Computed properties of Ta2NbMo3Al2 (C2)

This crystal was modelled from Ta3Mo3Al2 (R32; itself made from Nb3Mo3Al2 by substitution) by replacing 33.3% of the Ta by Nb in an ordered pattern.

The geometry is from PBEsol (Quantum ESPRESSO, 50 Ry cutoff) under symmetry constraints. Values from the machine-learned potential PET-MAD-S 1.6 follow a separate relaxation.

Computing times, on virtual CPUs of a shared server
Method | k-points | One run
PBEsol (Quantum ESPRESSO) | 7×7×7 | 3.1 min on 8 CPUs
r2SCAN (VASP) | 7×7×7 | not given
PET-MAD-S 1.6 | n/a | under 1 s on 1 CPU
One run is the wall time to compute the 8-atom cell from scratch, at fixed geometry with those k-points, plus any analysis of its bands, orbitals and charges, which differs between methods.

The density of states is a broadened average over interpolated bands, and can be 20% or more from the value at the Fermi level itself. The orbitals' densities at the program's own Fermi level add up to more than the PBEsol density of states. Two such values in three are over 10% too low, and some by half.

Property | Method and value
Formation energy (eV/atom) | PBEsol gives −0.219, PET-MAD-S 1.6 gives −0.266
Volume per atom (Å³) | PBEsol gives 15.91, PET-MAD-S 1.6 gives 16.22
Bulk modulus (GPa) | PET-MAD-S 1.6 gives 176
Density of states within 0.4 eV of E_F (states/eV per atom) | PBEsol gives 0.80

It has no band gap in PBEsol, and the states at the Fermi level are mainly Mo d and Ta d.

At 0 K, PET-MAD-S 1.6 finds no imaginary vibration in a supercell of 64 atoms.

data_Ta2NbMo3Al2
_symmetry_space_group_name_H-M 'C2'
_symmetry_Int_Tables_number 5
_cell_length_a 7.118
_cell_length_b 7.137
_cell_length_c 5.01
_cell_angle_alpha 90
_cell_angle_beta 90.19
_cell_angle_gamma 90
loop_
_atom_site_label
_atom_site_fract_x
_atom_site_fract_y
_atom_site_fract_z
Al1 0.2466 0.9999 0.248
Mo1 0 0.7486 0
Mo2 0.1258 0.1263 0.7494
Nb1 0 0.7512 0.5
Ta1 0.1258 0.3739 0.2474